Relaxed structures: PtSSe

In a sheet of PtSSe, every Pt atom was replaced by Ti, Mo, Sn or W. Each began in the structure of PtSSe, and the atoms and the in-plane lattice relaxed within its symmetry.

A sheet of WSSe, held on the lattice of PtSSe, relaxed in PBEsol (GPAW):
3
Lattice="1.8089 3.1332 0 -3.6179 0 0 0 0 15.4913" pbc="T T F"
S 0 0 6.344
W 0 2.089 7.638
Se -1.809 1.044 9.188
